Relaxed structures: Zr5Si3N

In Zr5Si3N, one Si atom in 12 was replaced by Ge or Sb. All runs used one cell of 36 atoms, in which the atoms and the lattice relaxed.

Zr5Si3N (P63/mcm), relaxed in r2SCAN:
{"group": "P6_3/mcm", "cell": {"a": 7.924, "c": 5.608}, "sites": [["N", "2b", 0, 0, 0], ["Si", "6g", 0, 0.4054, 0.25], ["Zr", "4d", "1/3", "2/3", 0], ["Zr", "6g", 0, 0.2335, 0.75]]}

Zr5Si3N (P63/mcm), relaxed in PBEsol:
{"group": "P6_3/mcm", "cell": {"a": 7.867, "c": 5.552}, "sites": [["N", "2b", 0, 0, 0], ["Si", "6g", 0, 0.4057, 0.75], ["Zr", "4d", "1/3", "2/3", 0], ["Zr", "6g", 0, 0.2331, 0.25]]}

Zr5Si3N (P63/mcm), relaxed in HSE06:
{"group": "P6_3/mcm", "cell": {"a": 7.895, "c": 5.586}, "sites": [["N", "2b", 0, 0, 0], ["Si", "6g", 0, 0.4059, 0.75], ["Zr", "4d", "1/3", "2/3", 0], ["Zr", "6g", 0, 0.2332, 0.25]]}

Ge substituting for Si in Zr5Si3N (P63/mcm), 1 in 12, relaxed in r2SCAN:
{"group": "Amm2", "cell": {"a": 11.226, "b": 13.734, "c": 7.931}, "sites": [["Ge", "2b", 0.5, 0, 0.5951], ["N", "4c", 0.125, 0, 0.9999], ["N", "4c", 0.375, 0, 0.9996], ["Si", "2a", 0, 0, 0.5946], ["Si", "4c", 0.2485, 0, 0.4051], ["Si", "4d", 0, 0.2027, 0.2029], ["Si", "4e", 0.5, 0.2027, 0.2028], ["Si", "8f", 0.2499, 0.2025, 0.7972], ["Zr", "2a", 0, 0, 0.2335], ["Zr", "2b", 0.5, 0, 0.2314], ["Zr", "4c", 0.2487, 0, 0.7672], ["Zr", "4d", 0, 0.1168, 0.8834], ["Zr", "4e", 0.5, 0.1175, 0.8843], ["Zr", "8f", 0.1248, 0.1669, 0.5002], ["Zr", "8f", 0.25, 0.1167, 0.1169], ["Zr", "8f", 0.3745, 0.1675, 0.4995]]}

Ge substituting for Si in Zr5Si3N (P63/mcm), 1 in 12, relaxed in PBEsol:
{"group": "Amm2", "cell": {"a": 11.112, "b": 13.633, "c": 7.873}, "sites": [["Ge", "2a", 0, 0, 0.5948], ["N", "4c", 0.125, 0, 0.9996], ["N", "4c", 0.3751, 0, 0], ["Si", "2b", 0.5, 0, 0.5943], ["Si", "4c", 0.2513, 0, 0.4054], ["Si", "4d", 0, 0.2028, 0.2029], ["Si", "4e", 0.5, 0.2029, 0.2031], ["Si", "8f", 0.2502, 0.2027, 0.797], ["Zr", "2a", 0, 0, 0.2313], ["Zr", "2b", 0.5, 0, 0.2331], ["Zr", "4c", 0.2511, 0, 0.7675], ["Zr", "4d", 0, 0.1172, 0.8844], ["Zr", "4e", 0.5, 0.1166, 0.8836], ["Zr", "8f", 0.1255, 0.1675, 0.4995], ["Zr", "8f", 0.25, 0.1165, 0.1167], ["Zr", "8f", 0.3752, 0.1668, 0.5001]]}

Ge substituting for Si in Zr5Si3N (P63/mcm), 1 in 12, relaxed in HSE06:
{"group": "Amm2", "cell": {"a": 11.18, "b": 13.683, "c": 7.902}, "sites": [["Ge", "2a", 0, 0, 0.5945], ["N", "4c", 0.125, 0, 0.9997], ["N", "4c", 0.3751, 0, 0.9999], ["Si", "2b", 0.5, 0, 0.5941], ["Si", "4c", 0.2512, 0, 0.4056], ["Si", "4d", 0, 0.2029, 0.203], ["Si", "4e", 0.5, 0.2029, 0.2031], ["Si", "8f", 0.2501, 0.2028, 0.7969], ["Zr", "2a", 0, 0, 0.231], ["Zr", "2b", 0.5, 0, 0.2332], ["Zr", "4c", 0.2512, 0, 0.7675], ["Zr", "4d", 0, 0.1173, 0.8843], ["Zr", "4e", 0.5, 0.1167, 0.8836], ["Zr", "8f", 0.1255, 0.1676, 0.4995], ["Zr", "8f", 0.25, 0.1166, 0.1168], ["Zr", "8f", 0.3751, 0.1668, 0.5002]]}

Sb substituting for Si in Zr5Si3N (P63/mcm), 1 in 12, relaxed in r2SCAN:
{"group": "Amm2", "cell": {"a": 11.239, "b": 13.792, "c": 7.968}, "sites": [["N", "4c", 0.1253, 0, 0.9996], ["N", "4c", 0.3753, 0, 0.0002], ["Sb", "2a", 0, 0, 0.5934], ["Si", "2b", 0.5, 0, 0.5946], ["Si", "4c", 0.2525, 0, 0.4049], ["Si", "4d", 0, 0.2025, 0.2036], ["Si", "4e", 0.5, 0.2029, 0.2031], ["Si", "8f", 0.2528, 0.2022, 0.7967], ["Zr", "2a", 0, 0, 0.2248], ["Zr", "2b", 0.5, 0, 0.233], ["Zr", "4c", 0.2532, 0, 0.7688], ["Zr", "4d", 0, 0.1198, 0.8887], ["Zr", "4e", 0.5, 0.1168, 0.8839], ["Zr", "8f", 0.1274, 0.1715, 0.4979], ["Zr", "8f", 0.2505, 0.1167, 0.1172], ["Zr", "8f", 0.3758, 0.1666, 0.5003]]}

Sb substituting for Si in Zr5Si3N (P63/mcm), 1 in 12, relaxed in PBEsol:
{"group": "Amm2", "cell": {"a": 11.124, "b": 13.688, "c": 7.909}, "sites": [["N", "4c", 0.1247, 0, 0.0004], ["N", "4c", 0.3746, 0, 0.9995], ["Sb", "2b", 0.5, 0, 0.5933], ["Si", "2a", 0, 0, 0.5944], ["Si", "4c", 0.2477, 0, 0.4053], ["Si", "4d", 0, 0.2031, 0.2033], ["Si", "4e", 0.5, 0.2027, 0.2038], ["Si", "8f", 0.2471, 0.2024, 0.7965], ["Zr", "2a", 0, 0, 0.2326], ["Zr", "2b", 0.5, 0, 0.2253], ["Zr", "4c", 0.2472, 0, 0.769], ["Zr", "4d", 0, 0.1165, 0.8841], ["Zr", "4e", 0.5, 0.1193, 0.8889], ["Zr", "8f", 0.1242, 0.1665, 0.5002], ["Zr", "8f", 0.2495, 0.1165, 0.1169], ["Zr", "8f", 0.3725, 0.1714, 0.4979]]}

Sb substituting for Si in Zr5Si3N (P63/mcm), 1 in 12, relaxed in HSE06:
{"group": "Amm2", "cell": {"a": 11.189, "b": 13.74, "c": 7.939}, "sites": [["N", "4c", 0.1253, 0, 0.9996], ["N", "4c", 0.3753, 0, 0.0002], ["Sb", "2a", 0, 0, 0.5931], ["Si", "2b", 0.5, 0, 0.5941], ["Si", "4c", 0.2523, 0, 0.4053], ["Si", "4d", 0, 0.2028, 0.2038], ["Si", "4e", 0.5, 0.2032, 0.2034], ["Si", "8f", 0.2526, 0.2025, 0.7964], ["Zr", "2a", 0, 0, 0.2246], ["Zr", "2b", 0.5, 0, 0.2327], ["Zr", "4c", 0.253, 0, 0.7691], ["Zr", "4d", 0, 0.1195, 0.8885], ["Zr", "4e", 0.5, 0.1167, 0.8841], ["Zr", "8f", 0.1272, 0.1713, 0.498], ["Zr", "8f", 0.2505, 0.1166, 0.1171], ["Zr", "8f", 0.3757, 0.1665, 0.5004]]}
